Relaxed structures: CaYZn10

In CaYZn10, one Zn atom in 20 (site 2 of 5) was replaced by Li or Hg. All runs used one cell of 24 atoms, in which the atoms and the lattice relaxed.

Li substituting for Zn (site 2 of 5) in CaYZn10 (Pmmm), 1 in 20, relaxed in r2SCAN (VASP):
{"group": "Fmmm", "cell": {"a": 8.335, "b": 10.505, "c": 18.539}, "sites": [["Ca", "8e", 0.25, 0.25, 0], ["Li", "4b", 0, 0, 0.5], ["Y", "8d", 0.25, 0, 0.25], ["Zn", "4a", 0, 0, 0], ["Zn", "8c", 0, 0.25, 0.25], ["Zn", "16j", 0.25, 0.25, 0.1647], ["Zn", "16m", 0, 0.1219, 0.3704], ["Zn", "16m", 0, 0.1236, 0.1276], ["Zn", "16n", 0.2495, 0, 0.4169]]}

Li substituting for Zn (site 2 of 5) in CaYZn10 (Pmmm), 1 in 20, relaxed in PBEsol (VASP):
{"group": "Fmmm", "cell": {"a": 8.3, "b": 10.439, "c": 18.367}, "sites": [["Ca", "8e", 0.25, 0.25, 0], ["Li", "4b", 0, 0, 0.5], ["Y", "8d", 0.25, 0, 0.25], ["Zn", "4a", 0, 0, 0], ["Zn", "8c", 0, 0.25, 0.25], ["Zn", "16j", 0.25, 0.25, 0.1652], ["Zn", "16m", 0, 0.1217, 0.3707], ["Zn", "16m", 0, 0.1234, 0.1278], ["Zn", "16n", 0.2495, 0, 0.417]]}

Hg substituting for Zn (site 2 of 5) in CaYZn10 (Pmmm), 1 in 20, relaxed in r2SCAN (VASP):
{"group": "Fmmm", "cell": {"a": 8.353, "b": 10.553, "c": 18.759}, "sites": [["Ca", "8e", 0.25, 0.25, 0], ["Hg", "4b", 0, 0, 0.5], ["Y", "8d", 0.25, 0, 0.25], ["Zn", "4a", 0, 0, 0], ["Zn", "8c", 0, 0.25, 0.25], ["Zn", "16j", 0.25, 0.25, 0.1656], ["Zn", "16m", 0, 0.1213, 0.3665], ["Zn", "16m", 0, 0.1246, 0.1282], ["Zn", "16n", 0.2445, 0, 0.0882]]}

Hg substituting for Zn (site 2 of 5) in CaYZn10 (Pmmm), 1 in 20, relaxed in PBEsol (VASP):
{"group": "Fmmm", "cell": {"a": 8.319, "b": 10.471, "c": 18.61}, "sites": [["Ca", "8e", 0.25, 0.25, 0], ["Hg", "4b", 0, 0, 0.5], ["Y", "8d", 0.25, 0, 0.25], ["Zn", "4a", 0, 0, 0], ["Zn", "8c", 0, 0.25, 0.25], ["Zn", "16j", 0.25, 0.25, 0.1658], ["Zn", "16m", 0, 0.1215, 0.3667], ["Zn", "16m", 0, 0.1244, 0.1282], ["Zn", "16n", 0.245, 0, 0.0881]]}
